Relaxed structures: In2AlP2As

One point defect at a time was put into In2AlP2As: Al-on-P antisite (next to 2 Al and 2 In); In-on-Al antisite; O interstitial. The perfect cell has 36 atoms. Its lattice was held, and the atoms relaxed.

A neutral In-on-Al antisite in In2AlP2As (Cm), 36-atom cell, relaxed in HSE06:
36
Lattice="-6.8372 6.1623 0.0045 6.8372 6.1623 -0.0045 4.9795 0 -10.5199" pbc="T T T"
As 2.47 4.108 -10.093
As 9.453 6.165 -10.119
As 2.616 8.214 -10.115
In 1.832 6.185 -8.677
In 8.67 8.193 -8.682
In 1.902 10.271 -8.681
P -0.703 6.171 -8.429
P 6.135 8.207 -8.433
P 6.227 4.108 -8.325
In 5.549 10.271 -7.066
In 5.526 2.046 -7.045
In 5.526 6.171 -7.045
P 3.05 2.054 -6.426
P 3.05 6.162 -6.426
P 3.083 10.271 -6.418
Al 2.549 4.108 -5.261
Al -4.282 6.16 -5.259
Al 2.555 8.219 -5.264
As 0.14 4.108 -4.857
As 6.975 6.152 -4.865
As 0.137 8.227 -4.86
In -0.611 2.042 -3.468
In -0.611 6.174 -3.468
In -0.637 10.271 -3.444
P 3.664 4.108 -3.181
P -3.144 6.149 -3.192
P 3.693 8.23 -3.197
In 3.077 2.033 -1.827
In 3.077 6.184 -1.827
In 3.013 10.271 -1.838
P 0.605 1.94 -1.24
P 0.605 6.277 -1.24
P 0.547 10.271 -1.182
In 0.05 4.108 -0.01
Al -6.783 6.136 0
Al 0.054 8.243 -0.004

A neutral In-on-Al antisite in In2AlP2As (Cm), 36-atom cell, relaxed in PBEsol:
36
Lattice="-6.8151 6.1483 0.0028 6.8151 6.1483 -0.0028 4.9607 0 -10.4819" pbc="T T T"
As 2.458 4.099 -10.057
As 9.419 6.151 -10.082
As 2.604 8.195 -10.08
In 1.824 6.172 -8.645
In 8.639 8.174 -8.648
In 1.894 10.247 -8.65
P -0.702 6.158 -8.397
P 6.113 8.188 -8.399
P 6.205 4.099 -8.292
In 5.504 2.041 -7.019
In 5.504 6.156 -7.019
In 5.529 10.247 -7.04
P 3.037 2.049 -6.402
P 3.037 6.148 -6.402
P 3.071 10.247 -6.395
Al 2.543 4.099 -5.245
Al -4.267 6.145 -5.244
Al 2.548 8.201 -5.247
As 0.139 4.099 -4.841
As 6.95 6.137 -4.847
As 0.135 8.209 -4.844
In -0.61 2.038 -3.455
In -0.61 6.16 -3.455
In -0.638 10.247 -3.431
P 3.652 4.099 -3.167
P -3.133 6.135 -3.18
P 3.682 8.211 -3.182
In 3.066 2.029 -1.82
In 3.066 6.169 -1.82
In 3.002 10.247 -1.833
P 0.603 1.938 -1.235
P 0.603 6.26 -1.235
P 0.544 10.247 -1.179
In 0.051 4.099 -0.011
Al -6.758 6.123 -0.003
Al 0.057 8.223 -0.006

A neutral In-on-Al antisite in In2AlP2As (Cm), 36-atom cell, relaxed in r2SCAN:
36
Lattice="-6.8406 6.1635 0.005 6.8406 6.1635 -0.005 4.9827 0 -10.5278" pbc="T T T"
As 2.472 4.109 -10.1
As 9.461 6.166 -10.128
As 2.621 8.215 -10.123
In 1.834 6.187 -8.684
In 8.675 8.194 -8.689
In 1.905 10.272 -8.688
P -0.704 6.173 -8.437
P 6.137 8.209 -8.442
P 6.231 4.109 -8.332
In 5.553 10.272 -7.069
In 5.529 2.046 -7.049
In 5.529 6.172 -7.049
P 3.05 2.054 -6.427
P 3.05 6.164 -6.427
P 3.084 10.272 -6.42
Al 2.55 4.109 -5.266
Al -4.285 6.16 -5.263
Al 2.555 8.221 -5.268
As 0.144 4.109 -4.861
As 6.981 6.153 -4.87
As 0.141 8.229 -4.865
In -0.611 2.043 -3.471
In -0.611 6.175 -3.471
In -0.637 10.272 -3.447
P 3.665 4.109 -3.187
P -3.146 6.15 -3.197
P 3.694 8.231 -3.202
In 3.08 2.033 -1.827
In 3.08 6.185 -1.827
In 3.014 10.272 -1.838
P 0.605 1.936 -1.24
P 0.605 6.282 -1.24
P 0.545 10.272 -1.18
In 0.05 4.109 -0.012
Al -6.788 6.136 0.001
Al 0.053 8.245 -0.004

A neutral O interstitial in In2AlP2As (Cm), 36-atom cell, relaxed in HSE06:
37
Lattice="-6.8372 6.1623 0.0045 6.8372 6.1623 -0.0045 4.9795 0 -10.5199" pbc="T T T"
As 2.604 8.177 -10.153
As 2.639 4.054 -10.137
As 9.49 6.083 -10.147
In 8.679 8.125 -8.809
In 1.936 6.109 -8.723
In 1.845 10.215 -8.728
P -0.587 6.033 -8.533
P 6.157 8.163 -8.46
P 6.147 4.065 -8.446
In -1.174 8.064 -7.182
In 5.535 6.122 -7.06
In 5.565 10.222 -7.089
P 3.191 1.641 -6.688
P 3.076 10.17 -6.486
P 3.057 6.239 -6.43
O 2.994 2.925 -5.789
Al 2.526 8.224 -5.251
Al 2.554 12.141 -5.3
Al 2.479 4.38 -5.08
As 6.979 6.175 -4.873
As 0.094 8.233 -4.875
As 0.062 4.171 -4.825
In 6.173 4.135 -3.466
In -0.625 2.071 -3.448
In -0.682 6.211 -3.419
P -3.211 6.189 -3.197
P 3.669 8.237 -3.181
P 3.658 4.208 -3.072
In 3.016 2.085 -1.84
In 3.027 6.234 -1.753
In 3.05 10.293 -1.82
P 0.559 2.033 -1.182
P 0.544 6.159 -1.166
P 0.57 10.233 -1.214
Al 0.067 4.082 -0.016
Al -6.753 6.114 -0.048
Al 0.041 8.206 -0.011

A neutral O interstitial in In2AlP2As (Cm), 36-atom cell, relaxed in PBEsol:
37
Lattice="-6.8151 6.1483 0.0028 6.8151 6.1483 -0.0028 4.9607 0 -10.4819" pbc="T T T"
As 2.626 4.053 -10.125
As 9.464 6.105 -10.061
As 2.584 8.167 -10.135
In 1.933 6.1 -8.708
In 8.639 8.158 -8.742
In 1.833 10.194 -8.704
P -0.58 6.017 -8.513
P 6.124 4.061 -8.424
P 6.124 8.147 -8.434
In -1.175 8.048 -7.178
In 5.534 10.202 -7.076
In 5.518 6.108 -7.04
P 3.183 1.632 -6.645
P 3.06 10.108 -6.473
P 3.046 6.187 -6.42
O 3.033 2.818 -5.586
Al 2.545 12.078 -5.302
Al 2.51 8.169 -5.236
Al 2.479 4.352 -5.038
As 6.958 6.164 -4.863
As 0.082 8.218 -4.872
As 0.06 4.159 -4.827
In 6.146 4.131 -3.461
In -0.627 2.069 -3.446
In -0.678 6.198 -3.42
P -3.2 6.182 -3.206
P 3.654 8.218 -3.17
P 3.65 4.234 -3.025
In 3.003 2.088 -1.857
In 3.033 10.282 -1.833
In 3.023 6.25 -1.704
P 0.556 2.033 -1.191
P 0.538 6.153 -1.17
P 0.564 10.217 -1.22
Al -6.729 6.109 -0.06
Al 0.071 4.078 -0.032
Al 0.035 8.196 -0.023

A neutral O interstitial in In2AlP2As (Cm), 36-atom cell, relaxed in r2SCAN:
37
Lattice="-6.8406 6.1635 0.005 6.8406 6.1635 -0.005 4.9827 0 -10.5278" pbc="T T T"
As 2.642 4.058 -10.153
As 2.604 8.183 -10.165
As 9.499 6.103 -10.132
In 8.678 8.151 -8.797
In 1.941 6.112 -8.735
In 1.844 10.22 -8.737
P 6.146 4.066 -8.46
P -0.583 6.028 -8.55
P 6.15 8.163 -8.473
In -1.173 8.06 -7.198
In 5.536 6.121 -7.066
In 5.563 10.223 -7.099
P 3.197 1.642 -6.681
P 3.073 10.165 -6.489
P 3.054 6.23 -6.433
O 3.062 2.906 -5.731
Al 2.521 8.218 -5.257
Al 2.55 12.137 -5.309
Al 2.49 4.374 -5.075
As 6.983 6.173 -4.881
As 0.091 8.234 -4.887
As 0.074 4.16 -4.843
In -0.627 2.068 -3.455
In 6.168 4.133 -3.474
In -0.675 6.204 -3.434
P -3.21 6.193 -3.211
P 3.666 8.241 -3.188
P 3.655 4.226 -3.059
In 3.018 2.087 -1.848
In 3.047 10.302 -1.826
In 3.03 6.25 -1.733
P 0.557 2.032 -1.186
P 0.539 6.161 -1.169
P 0.564 10.236 -1.218
Al -6.761 6.116 -0.051
Al 0.065 4.082 -0.022
Al 0.033 8.209 -0.017
